Relaxed structures: KCd13

In KCd13, every K atom was replaced by Na or Cs. Each began in the structure of KCd13, and the atoms and the lattice relaxed within its symmetry.

KCd13 (Fm-3c), relaxed in PBEsol (VASP):
{"group": "Fm-3c", "cell": {"a": 13.709}, "sites": [["Cd", "8b", 0, 0, 0], ["Cd", "96i", 0, 0.1208, 0.3196], ["K", "8a", 0.25, 0.25, 0.25]]}

CsCd13 (Fm-3c), relaxed in PBEsol (VASP):
{"group": "Fm-3c", "cell": {"a": 13.784}, "sites": [["Cd", "8b", 0, 0, 0], ["Cd", "96i", 0, 0.1206, 0.32], ["Cs", "8a", 0.25, 0.25, 0.25]]}
